Relaxed structures: LiAg

In LiAg, every Ag atom was replaced by Mg, Hg or Pb. Each began in the structure of LiAg, and the atoms and the lattice relaxed within its symmetry.

LiAg (Pm-3m), relaxed in LDA (GPAW):
{"group": "Pm-3m", "cell": {"a": 3.055}, "sites": [["Ag", "1a", 0, 0, 0], ["Li", "1b", 0.5, 0.5, 0.5]]}

LiAg (Pm-3m), relaxed in LAK (VASP):
{"group": "Pm-3m", "cell": {"a": 3.284}, "sites": [["Ag", "1a", 0, 0, 0], ["Li", "1b", 0.5, 0.5, 0.5]]}

LiMg (Pm-3m), relaxed in PBEsol (VASP):
{"group": "Pm-3m", "cell": {"a": 3.412}, "sites": [["Li", "1b", 0.5, 0.5, 0.5], ["Mg", "1a", 0, 0, 0]]}

LiMg (Pm-3m), relaxed in LDA (GPAW):
{"group": "Pm-3m", "cell": {"a": 3.363}, "sites": [["Li", "1b", 0.5, 0.5, 0.5], ["Mg", "1a", 0, 0, 0]]}

LiMg (Pm-3m), relaxed in LAK (VASP):
{"group": "Pm-3m", "cell": {"a": 3.435}, "sites": [["Li", "1b", 0.5, 0.5, 0.5], ["Mg", "1a", 0, 0, 0]]}

LiHg (Pm-3m), relaxed in LAK (VASP):
{"group": "Pm-3m", "cell": {"a": 3.457}, "sites": [["Hg", "1a", 0, 0, 0], ["Li", "1b", 0.5, 0.5, 0.5]]}

LiPb (Pm-3m), relaxed in LDA (GPAW):
{"group": "Pm-3m", "cell": {"a": 3.465}, "sites": [["Li", "1b", 0.5, 0.5, 0.5], ["Pb", "1a", 0, 0, 0]]}

LiPb (Pm-3m), relaxed in LAK (VASP):
{"group": "Pm-3m", "cell": {"a": 3.639}, "sites": [["Li", "1b", 0.5, 0.5, 0.5], ["Pb", "1a", 0, 0, 0]]}

LiHg (Pm-3m), held on the lattice of LiAg, relaxed in PBEsol (VASP):
{"group": "Pm-3m", "cell": {"a": 3.104}, "sites": [["Hg", "1a", 0, 0, 0], ["Li", "1b", 0.5, 0.5, 0.5]]}

LiHg (Pm-3m), held on the lattice of LiAg, relaxed in LDA (GPAW):
{"group": "Pm-3m", "cell": {"a": 3.055}, "sites": [["Hg", "1a", 0, 0, 0], ["Li", "1b", 0.5, 0.5, 0.5]]}

LiHg (Pm-3m), held on the lattice of LiAg, relaxed in LAK (VASP):
{"group": "Pm-3m", "cell": {"a": 3.285}, "sites": [["Hg", "1a", 0, 0, 0], ["Li", "1b", 0.5, 0.5, 0.5]]}
